Relaxed structures from a DFT study of interstitial As in Si3N4 (P63/m)

They can include metastable forms, forms that only their symmetry keeps from distorting, and reference structures, such as a clean host or a free molecule. Many lattices were held, and may come from another functional.

A supercell with the defect (1 As, 48 N and 36 Si atoms, charge +2, net moment 1 μB), relaxed in r2SCAN:
85
Lattice="3.8027 -6.5864 5.8111 -7.6053 0 5.8111 -3.8027 -6.5864 -5.8111" pbc="T T T"
N -2.774 -8.759 -2.183
N -6.199 -6.391 -2.183
N -2.435 -4.609 -2.183
N -1.006 -11.011 -0.725
Si -3.58 -9.241 -0.734
N -5.181 -8.576 -0.726
N -9.033 -6.796 -0.725
N -1.391 -6.786 -0.726
Si -6.213 -5.452 -0.734
Si -1.615 -5.067 -0.734
N -4.837 -4.398 -0.726
N -1.369 -1.953 -0.725
Si -0.222 -10.518 0.733
N -0.035 -8.796 0.73
N -7.599 -8.745 0.73
N -2.796 -8.749 0.725
Si -5.997 -8.09 0.723
Si -8.998 -7.721 0.734
Si -1.404 -7.735 0.724
N -6.178 -6.377 0.725
N -2.433 -4.634 0.725
Si -4.007 -3.935 0.723
N -3.773 -2.219 0.73
Si -2.188 -1.52 0.734
Si -2.424 -12.024 2.179
Si -5.385 -11.658 2.193
N -3.808 -10.977 2.167
N -1.029 -11 2.183
Si -3.596 -9.262 2.168
N -5.181 -8.562 2.182
N -9.012 -6.782 2.183
N -1.402 -6.793 2.182
Si -6.223 -5.428 2.168
Si 1.381 -5.421 2.193
Si -9.201 -5.061 2.179
Si -1.589 -5.07 2.168
N -7.602 -4.386 2.167
N -4.824 -4.405 2.182
N 0.003 -4.396 2.166
Si -7.403 -2.681 2.193
Si 0.218 -2.674 2.179
N -1.367 -1.978 2.183
N -6.226 -11.197 3.629
Si -7.812 -10.497 3.643
Si -0.217 -10.499 3.632
N -7.6 -8.782 3.644
N -2.787 -8.768 3.63
N -0.002 -8.777 3.645
Si -6.023 -8.102 3.618
Si 1.589 -8.103 3.643
Si -1.38 -7.752 3.618
Si -8.984 -7.735 3.632
N -6.2 -6.376 3.63
N 1.402 -6.38 3.629
N -2.421 -4.616 3.63
Si -4.004 -3.906 3.618
N -6.584 -2.182 3.629
N -3.806 -2.2 3.644
Si -2.207 -1.525 3.632
Si -5.185 -1.159 3.643
Si -5.411 -11.67 5.087
N -3.809 -11.015 5.081
Si -3.568 -9.342 5.057
N -5.148 -8.532 5.11
N -1.445 -6.779 5.11
Si -6.306 -5.412 5.057
Si 1.404 -5.438 5.087
Si -1.534 -5.006 5.057
N -7.635 -4.367 5.081
N -4.814 -4.449 5.11
N 0.035 -4.377 5.08
Si -7.401 -2.652 5.087
As -3.805 -6.586 5.807
N -6.227 -11.183 6.536
N -2.791 -8.725 6.512
N -6.16 -6.394 6.512
N 1.391 -6.387 6.536
N -2.456 -4.64 6.512
N -6.571 -2.189 6.537
Si -6.071 -8.167 6.565
Si -1.3 -7.76 6.565
Si -4.037 -3.832 6.565
N -5.184 -8.557 7.992
N -1.405 -6.797 7.992
N -4.818 -4.405 7.992

A supercell with the defect (1 As, 120 N and 90 Si atoms, charge +2, net moment 1 μB), relaxed in r2SCAN:
211
Lattice="0 -13.1728 0 -11.408 -6.5864 0 0 0 -14.5277" pbc="T T T"
N -10.026 -17.771 -13.802
N -6.592 -15.309 -13.827
Si -9.873 -14.756 -13.773
Si -5.1 -14.345 -13.773
N -9.962 -12.983 -13.827
N -2.413 -12.97 -13.802
N -6.262 -11.227 -13.827
Si -0.22 -10.522 -13.796
Si -7.843 -10.417 -13.773
N -10.377 -8.778 -13.802
N -0.034 -8.799 -13.804
N -7.603 -8.744 -13.804
N -2.799 -8.748 -13.8
Si -5.998 -8.089 -13.8
Si -9.002 -7.721 -13.796
Si -1.403 -7.736 -13.8
N -6.176 -6.375 -13.8
N -2.433 -4.636 -13.8
Si -4.007 -3.934 -13.8
N -3.771 -2.216 -13.804
Si -2.186 -1.516 -13.796
N -7.6 -17.558 -12.367
N -11.406 -10.985 -12.367
N -3.81 -10.975 -12.367
N -5.189 -8.571 -12.35
N -1.391 -6.795 -12.35
N -4.828 -4.394 -12.35
Si -9.197 -18.234 -12.343
Si -7.4 -15.853 -12.33
N -8.985 -15.145 -12.35
N -5.208 -13.381 -12.35
Si -10.029 -12.01 -12.33
Si -2.426 -12.021 -12.343
Si -5.387 -11.655 -12.33
N -8.623 -10.992 -12.35
N -1.022 -11.008 -12.346
Si -11.193 -9.263 -12.343
Si -3.597 -9.256 -12.344
N -9.023 -6.784 -12.346
Si -6.217 -5.429 -12.344
Si -1.594 -5.074 -12.344
N -1.364 -1.967 -12.346
N -10.028 -17.781 -10.896
N -6.59 -15.338 -10.9
Si -9.82 -14.696 -10.879
Si -5.179 -14.33 -10.879
N -9.988 -12.969 -10.9
N -2.403 -12.967 -10.896
N -6.237 -11.211 -10.9
Si -7.816 -10.493 -10.879
Si -0.21 -10.503 -10.89
N -10.385 -8.77 -10.896
N -7.609 -8.781 -10.905
N -2.787 -8.761 -10.9
N 0.001 -8.785 -10.905
Si -6.017 -8.104 -10.892
Si -8.991 -7.739 -10.89
Si -1.382 -7.745 -10.892
N -6.194 -6.379 -10.9
N -2.428 -4.619 -10.9
Si -4.01 -3.91 -10.892
N -3.8 -2.193 -10.905
Si -2.207 -1.517 -10.89
N -3.804 -10.976 -9.452
N -7.603 -4.39 -9.452
N 0 -4.393 -9.452
Si -9.196 -18.239 -9.439
Si -7.395 -15.848 -9.437
N -8.978 -15.143 -9.441
N -5.213 -13.377 -9.441
Si -10.028 -12.017 -9.437
Si -2.422 -12.017 -9.439
Si -5.394 -11.653 -9.437
N -8.625 -10.999 -9.441
N -1.018 -11 -9.443
Si -11.198 -9.262 -9.439
Si -3.595 -9.259 -9.441
N -5.181 -8.558 -9.446
N -9.017 -6.791 -9.443
N -1.406 -6.794 -9.446
Si -6.221 -5.43 -9.441
Si -1.592 -5.071 -9.441
N -4.821 -4.407 -9.446
N -1.373 -1.968 -9.443
N -10.031 -17.788 -7.99
N -6.585 -15.347 -7.991
Si -9.818 -14.694 -7.986
Si -5.182 -14.328 -7.986
N -9.999 -12.969 -7.991
N -2.396 -12.966 -7.99
N -6.232 -11.202 -7.991
Si -7.816 -10.496 -7.986
Si -0.209 -10.5 -7.988
N -10.389 -8.765 -7.99
N -7.607 -8.781 -7.991
N -2.786 -8.761 -7.992
N 0 -8.784 -7.991
Si -6.015 -8.104 -7.99
Si -8.989 -7.742 -7.988
Si -1.382 -7.743 -7.99
N -6.194 -6.38 -7.992
N -2.428 -4.618 -7.992
Si -4.011 -3.911 -7.99
N -3.801 -2.194 -7.991
Si -2.21 -1.517 -7.988
Si -9.196 -18.241 -6.538
Si -7.394 -15.85 -6.542
N -8.978 -15.144 -6.537
N -5.212 -13.376 -6.537
Si -10.029 -12.017 -6.542
Si -2.421 -12.016 -6.538
Si -5.393 -11.652 -6.542
N -8.626 -10.998 -6.537
N -3.803 -10.976 -6.536
N -1.017 -10.998 -6.536
Si -11.199 -9.262 -6.538
Si -3.594 -9.259 -6.54
N -5.18 -8.558 -6.538
N -9.016 -6.793 -6.536
N -1.407 -6.793 -6.538
Si -6.221 -5.431 -6.54
Si -1.593 -5.069 -6.54
N -7.604 -4.392 -6.536
N -4.821 -4.408 -6.538
N -0.002 -4.392 -6.536
N -1.375 -1.968 -6.536
N -10.029 -17.787 -5.082
N -11.406 -15.37 -5.076
N -3.802 -15.366 -5.076
N -6.586 -15.347 -5.087
Si -9.817 -14.693 -5.091
Si -5.183 -14.328 -5.091
N -9.998 -12.969 -5.087
N -2.397 -12.965 -5.082
N -6.233 -11.203 -5.087
Si -7.816 -10.497 -5.091
Si -0.208 -10.501 -5.087
N -10.39 -8.766 -5.082
N -7.607 -8.783 -5.075
N -2.785 -8.759 -5.085
Si -6.015 -8.106 -5.089
Si -8.99 -7.743 -5.087
Si -1.38 -7.743 -5.089
N -6.194 -6.381 -5.085
N -2.43 -4.618 -5.085
Si -4.013 -3.911 -5.089
Si -2.21 -1.516 -5.087
Si -9.194 -18.242 -3.636
Si -7.394 -15.853 -3.649
N -8.973 -15.135 -3.628
N -5.222 -13.376 -3.628
Si -10.032 -12.016 -3.649
Si -2.421 -12.014 -3.636
Si -5.39 -11.65 -3.649
N -8.621 -11.007 -3.628
N -3.803 -10.974 -3.623
N -1.016 -10.998 -3.628
Si -11.201 -9.263 -3.636
Si -3.592 -9.256 -3.638
N -5.182 -8.564 -3.632
N -9.017 -6.794 -3.628
N -1.4 -6.792 -3.632
Si -6.22 -5.434 -3.638
Si -1.596 -5.07 -3.638
N -7.602 -4.392 -3.623
N -4.826 -4.403 -3.632
N -0.003 -4.393 -3.623
N -1.375 -1.967 -3.628
N -10.022 -17.775 -2.178
N -11.401 -15.37 -2.161
N -6.587 -15.353 -2.178
N -3.804 -15.361 -2.161
Si -9.824 -14.691 -2.198
Si -5.181 -14.335 -2.198
N -10.003 -12.964 -2.178
N -2.412 -12.964 -2.178
N -6.226 -11.201 -2.178
Si -7.811 -10.492 -2.198
Si -0.205 -10.503 -2.184
N -10.383 -8.779 -2.178
N -7.611 -8.787 -2.161
N -2.781 -8.751 -2.182
Si -6.013 -8.111 -2.185
Si -8.994 -7.743 -2.184
Si -1.377 -7.739 -2.185
N -6.188 -6.389 -2.182
N -2.439 -4.619 -2.182
Si -4.018 -3.909 -2.185
Si -2.209 -1.512 -2.184
Si -7.368 -15.929 -0.755
Si -10.111 -12.001 -0.755
Si -5.338 -11.589 -0.755
Si -9.213 -18.256 -0.728
N -8.948 -15.119 -0.701
N -5.248 -13.363 -0.701
Si -2.399 -12.023 -0.728
N -8.619 -11.037 -0.701
N -3.769 -10.96 -0.724
N -1.004 -11.012 -0.728
Si -11.204 -9.239 -0.728
Si -3.582 -9.237 -0.732
N -5.185 -8.575 -0.726
N -9.034 -6.797 -0.728
N -1.39 -6.789 -0.726
Si -6.209 -5.452 -0.732
Si -1.617 -5.07 -0.732
N -7.608 -4.429 -0.724
N -4.834 -4.395 -0.726
N -0.032 -4.37 -0.724
N -1.369 -1.95 -0.728
As -7.606 -13.172 -0.001

A supercell with the defect (1 As, 48 N and 36 Si atoms, charge +2, net moment 1 μB), relaxed in HSE06:
85
Lattice="3.7991 -6.5802 5.8041 -7.5982 0 5.8041 -3.7991 -6.5802 -5.8041" pbc="T T T"
N -2.769 -8.751 -2.181
N -6.194 -6.387 -2.181
N -2.434 -4.603 -2.181
N -1.007 -11.001 -0.724
Si -3.575 -9.233 -0.733
N -5.175 -8.57 -0.725
N -9.024 -6.788 -0.724
N -1.388 -6.777 -0.725
Si -6.209 -5.448 -0.733
Si -1.613 -5.059 -0.733
N -4.835 -4.393 -0.725
N -1.367 -1.952 -0.724
Si -0.224 -10.507 0.733
N -0.034 -8.787 0.729
N -7.592 -8.737 0.729
N -2.792 -8.74 0.724
Si -5.991 -8.084 0.722
Si -8.987 -7.713 0.733
Si -1.401 -7.726 0.723
N -6.172 -6.372 0.724
N -2.432 -4.628 0.724
Si -4.006 -3.93 0.723
N -3.771 -2.217 0.729
Si -2.186 -1.521 0.733
Si -2.424 -12.015 2.176
Si -5.382 -11.645 2.189
N -3.806 -10.967 2.163
N -1.03 -10.99 2.18
Si -3.591 -9.254 2.164
N -5.176 -8.556 2.179
N -9.003 -6.773 2.18
N -1.4 -6.784 2.179
Si -6.219 -5.423 2.164
Si 1.379 -5.418 2.189
Si -9.193 -5.054 2.176
Si -1.587 -5.063 2.164
N -7.595 -4.381 2.163
N -4.822 -4.4 2.179
N 0.004 -4.393 2.163
Si -7.394 -2.677 2.189
Si 0.22 -2.672 2.176
N -1.365 -1.977 2.18
N -6.222 -11.185 3.624
Si -7.806 -10.486 3.639
Si -0.22 -10.488 3.627
N -7.591 -8.773 3.64
N -2.784 -8.758 3.625
N -0.003 -8.768 3.641
Si -6.015 -8.095 3.614
Si 1.587 -8.097 3.639
Si -8.973 -7.726 3.627
Si -1.379 -7.742 3.615
N -6.194 -6.371 3.624
N 1.4 -6.376 3.624
N -2.42 -4.611 3.624
Si -4.003 -3.903 3.614
N -6.576 -2.18 3.624
N -3.802 -2.199 3.641
Si -2.204 -1.526 3.627
Si -5.178 -1.157 3.639
Si -5.407 -11.656 5.081
N -3.805 -11.003 5.074
Si -3.562 -9.331 5.051
N -5.137 -8.515 5.104
N -1.454 -6.771 5.104
Si -6.3 -5.41 5.05
Si 1.401 -5.434 5.081
Si -1.535 -5 5.051
N -4.805 -4.455 5.104
N -7.627 -4.363 5.075
N 0.034 -4.374 5.074
Si -7.392 -2.65 5.081
As -3.801 -6.58 5.804
N -6.222 -11.17 6.528
N -2.793 -8.706 6.503
N -6.143 -6.389 6.503
N 1.388 -6.383 6.528
N -2.461 -4.645 6.503
N -6.562 -2.187 6.528
Si -6.063 -8.161 6.557
Si -1.298 -7.75 6.557
Si -4.036 -3.829 6.557
N -5.178 -8.549 7.983
N -1.404 -6.79 7.983
N -4.815 -4.402 7.983

A supercell with the defect (1 As, 48 N and 36 Si atoms, charge +2, net moment 1 μB), relaxed in PBEsol:
85
Lattice="3.8129 -6.6042 5.8211 -7.6259 0 5.8211 -3.8129 -6.6042 -5.8211" pbc="T T T"
N -2.769 -8.781 -2.187
N -6.22 -6.42 -2.187
N -2.45 -4.611 -2.188
N -1.02 -11.043 -0.726
Si -3.577 -9.27 -0.736
N -5.189 -8.613 -0.727
N -9.054 -6.803 -0.726
N -1.386 -6.792 -0.727
Si -6.239 -5.476 -0.736
Si -1.622 -5.067 -0.736
N -4.865 -4.408 -0.727
N -1.365 -1.966 -0.726
Si -0.236 -10.543 0.735
N -7.619 -8.769 0.732
N -2.793 -8.769 0.725
N -0.035 -8.818 0.732
Si -6.008 -8.124 0.724
Si -9.012 -7.733 0.735
Si -1.399 -7.746 0.724
N -6.198 -6.405 0.725
N -2.448 -4.638 0.725
Si -4.032 -3.943 0.724
N -3.785 -2.225 0.732
Si -2.191 -1.537 0.735
Si -2.44 -12.067 2.183
Si -5.406 -11.677 2.195
N -3.819 -11.007 2.169
N -1.044 -11.032 2.187
Si -3.593 -9.29 2.17
N -5.188 -8.597 2.185
N -9.032 -6.788 2.187
N -1.4 -6.799 2.185
Si -6.249 -5.452 2.17
Si 1.377 -5.448 2.195
Si -9.23 -5.061 2.183
Si -1.597 -5.071 2.17
N -7.623 -4.397 2.169
N -4.851 -4.417 2.185
N 0.003 -4.408 2.169
Si -7.409 -2.688 2.195
Si 0.232 -2.684 2.183
N -1.363 -1.993 2.187
N -6.25 -11.216 3.636
Si -0.232 -10.524 3.638
N -2.783 -8.787 3.634
Si -6.032 -8.136 3.625
Si -1.377 -7.76 3.625
Si -8.998 -7.746 3.638
N -6.219 -6.405 3.634
N 1.4 -6.41 3.636
N -2.437 -4.62 3.634
Si -4.03 -3.916 3.625
N -6.588 -2.187 3.636
Si -2.209 -1.543 3.638
Si -7.846 -10.523 3.65
N -7.62 -8.806 3.652
N -0.003 -8.8 3.652
Si 1.597 -8.137 3.65
N -3.816 -2.207 3.652
Si -5.19 -1.152 3.65
Si -5.43 -11.688 5.096
N -3.82 -11.043 5.089
Si -3.562 -9.365 5.065
N -5.15 -8.557 5.118
N -1.454 -6.786 5.118
Si 1.399 -5.463 5.096
Si -6.329 -5.441 5.065
Si -1.547 -5.007 5.065
N -4.835 -4.47 5.118
N -7.654 -4.379 5.089
N 0.035 -4.39 5.089
Si -7.407 -2.661 5.096
As -3.814 -6.604 5.819
N -6.25 -11.2 6.548
N -2.791 -8.739 6.523
N -6.172 -6.423 6.523
N 1.386 -6.417 6.548
N -2.475 -4.651 6.523
N -6.574 -2.196 6.548
Si -6.078 -8.202 6.577
Si -1.297 -7.767 6.576
Si -4.063 -3.844 6.577
N -5.189 -8.588 8.008
N -1.407 -6.804 8.008
N -4.843 -4.421 8.008
